Relaxed structures: Ti2TaNbCo12

A uniaxial stress strained Ti2TaNbCo12 along [100]. Positive strain is tensile. Indices refer to the conventional cell of the ordered crystal (P4/mmm). On the tetragonal axes of the simpler crystal in which Nb and Ta aren't told apart, [100] is of the type <110>. The atoms and the rest of the lattice relaxed, so that the only stress is the imposed one.

Ti2TaNbCo12 (P4/mmm), -1.6% uniaxial strain along [100], relaxed in r2SCAN (VASP):
{"group": "Pmmm", "cell": {"a": 3.591, "b": 7.031, "c": 7.185}, "sites": [["Co", "2o", 0.5, 0.2536, 0], ["Co", "2p", 0.5, 0.2465, 0.5], ["Co", "2s", 0.5, 0, 0.2525], ["Co", "2t", 0.5, 0.5, 0.2475], ["Co", "4u", 0, 0.2501, 0.2501], ["Nb", "1g", 0, 0.5, 0.5], ["Ta", "1a", 0, 0, 0], ["Ti", "1c", 0, 0, 0.5], ["Ti", "1e", 0, 0.5, 0]]}

Ti2TaNbCo12 (P4/mmm), -1.6% uniaxial strain along [100], relaxed in PBEsol (VASP):
{"group": "Pmmm", "cell": {"a": 3.572, "b": 6.997, "c": 7.153}, "sites": [["Co", "2o", 0.5, 0.2541, 0], ["Co", "2p", 0.5, 0.2462, 0.5], ["Co", "2s", 0.5, 0, 0.253], ["Co", "2t", 0.5, 0.5, 0.2472], ["Co", "4u", 0, 0.2502, 0.2502], ["Nb", "1g", 0, 0.5, 0.5], ["Ta", "1a", 0, 0, 0], ["Ti", "1c", 0, 0, 0.5], ["Ti", "1e", 0, 0.5, 0]]}

Ti2TaNbCo12 (P4/mmm), -0.8% uniaxial strain along [100], relaxed in r2SCAN (VASP):
{"group": "Pmmm", "cell": {"a": 3.581, "b": 7.088, "c": 7.164}, "sites": [["Co", "2o", 0.5, 0.2533, 0], ["Co", "2p", 0.5, 0.2468, 0.5], ["Co", "2s", 0.5, 0, 0.2528], ["Co", "2t", 0.5, 0.5, 0.2472], ["Co", "4u", 0, 0.2501, 0.2501], ["Nb", "1g", 0, 0.5, 0.5], ["Ta", "1a", 0, 0, 0], ["Ti", "1c", 0, 0, 0.5], ["Ti", "1e", 0, 0.5, 0]]}

Ti2TaNbCo12 (P4/mmm), -0.8% uniaxial strain along [100], relaxed in PBEsol (VASP):
{"group": "Pmmm", "cell": {"a": 3.562, "b": 7.054, "c": 7.132}, "sites": [["Co", "2o", 0.5, 0.2539, 0], ["Co", "2p", 0.5, 0.2464, 0.5], ["Co", "2s", 0.5, 0, 0.2533], ["Co", "2t", 0.5, 0.5, 0.2469], ["Co", "4u", 0, 0.2502, 0.2502], ["Nb", "1g", 0, 0.5, 0.5], ["Ta", "1a", 0, 0, 0], ["Ti", "1c", 0, 0, 0.5], ["Ti", "1e", 0, 0.5, 0]]}

Ti2TaNbCo12 (P4/mmm), +0.8% uniaxial strain along [100], relaxed in r2SCAN (VASP):
{"group": "Pmmm", "cell": {"a": 3.562, "b": 7.125, "c": 7.203}, "sites": [["Co", "2o", 0.5, 0.2533, 0], ["Co", "2p", 0.5, 0.2468, 0.5], ["Co", "2s", 0.5, 0, 0.2528], ["Co", "2t", 0.5, 0.5, 0.2472], ["Co", "4u", 0, 0.2501, 0.2501], ["Nb", "1g", 0, 0.5, 0.5], ["Ta", "1a", 0, 0, 0], ["Ti", "1c", 0, 0, 0.5], ["Ti", "1e", 0, 0.5, 0]]}

Ti2TaNbCo12 (P4/mmm), +0.8% uniaxial strain along [100], relaxed in PBEsol (VASP):
{"group": "Pmmm", "cell": {"a": 3.543, "b": 7.091, "c": 7.168}, "sites": [["Co", "2o", 0.5, 0.2539, 0], ["Co", "2p", 0.5, 0.2464, 0.5], ["Co", "2s", 0.5, 0, 0.2534], ["Co", "2t", 0.5, 0.5, 0.2469], ["Co", "4u", 0, 0.2502, 0.2502], ["Nb", "1g", 0, 0.5, 0.5], ["Ta", "1a", 0, 0, 0], ["Ti", "1c", 0, 0, 0.5], ["Ti", "1e", 0, 0.5, 0]]}

Ti2TaNbCo12 (P4/mmm), +1.6% uniaxial strain along [100], relaxed in r2SCAN (VASP):
{"group": "Pmmm", "cell": {"a": 3.553, "b": 7.107, "c": 7.26}, "sites": [["Co", "2o", 0.5, 0.2535, 0], ["Co", "2p", 0.5, 0.2466, 0.5], ["Co", "2s", 0.5, 0, 0.2526], ["Co", "2t", 0.5, 0.5, 0.2474], ["Co", "4u", 0, 0.2501, 0.2501], ["Nb", "1g", 0, 0.5, 0.5], ["Ta", "1a", 0, 0, 0], ["Ti", "1c", 0, 0, 0.5], ["Ti", "1e", 0, 0.5, 0]]}

Ti2TaNbCo12 (P4/mmm), +1.6% uniaxial strain along [100], relaxed in PBEsol (VASP):
{"group": "Pmmm", "cell": {"a": 3.533, "b": 7.071, "c": 7.225}, "sites": [["Co", "2o", 0.5, 0.2542, 0], ["Co", "2p", 0.5, 0.2462, 0.5], ["Co", "2s", 0.5, 0, 0.2531], ["Co", "2t", 0.5, 0.5, 0.2471], ["Co", "4u", 0, 0.2501, 0.2502], ["Nb", "1g", 0, 0.5, 0.5], ["Ta", "1a", 0, 0, 0], ["Ti", "1c", 0, 0, 0.5], ["Ti", "1e", 0, 0.5, 0]]}

Ti2TaNbCo12 (P4/mmm), +1.6% uniaxial strain along [100], other dimensions held, relaxed in r2SCAN (VASP):
{"group": "Pmmm", "cell": {"a": 3.571, "b": 7.146, "c": 7.26}, "sites": [["Co", "2o", 0.5, 0.2533, 0], ["Co", "2p", 0.5, 0.2468, 0.5], ["Co", "2s", 0.5, 0, 0.2526], ["Co", "2t", 0.5, 0.5, 0.2474], ["Co", "4u", 0, 0.25, 0.25], ["Nb", "1g", 0, 0.5, 0.5], ["Ta", "1a", 0, 0, 0], ["Ti", "1c", 0, 0, 0.5], ["Ti", "1e", 0, 0.5, 0]]}

Ti2TaNbCo12 (P4/mmm), +1.6% uniaxial strain along [100], other dimensions held, relaxed in PBEsol (VASP):
{"group": "Pmmm", "cell": {"a": 3.552, "b": 7.111, "c": 7.225}, "sites": [["Co", "2o", 0.5, 0.2539, 0], ["Co", "2p", 0.5, 0.2464, 0.5], ["Co", "2s", 0.5, 0, 0.2531], ["Co", "2t", 0.5, 0.5, 0.2471], ["Co", "4u", 0, 0.2501, 0.2501], ["Nb", "1g", 0, 0.5, 0.5], ["Ta", "1a", 0, 0, 0], ["Ti", "1c", 0, 0, 0.5], ["Ti", "1e", 0, 0.5, 0]]}
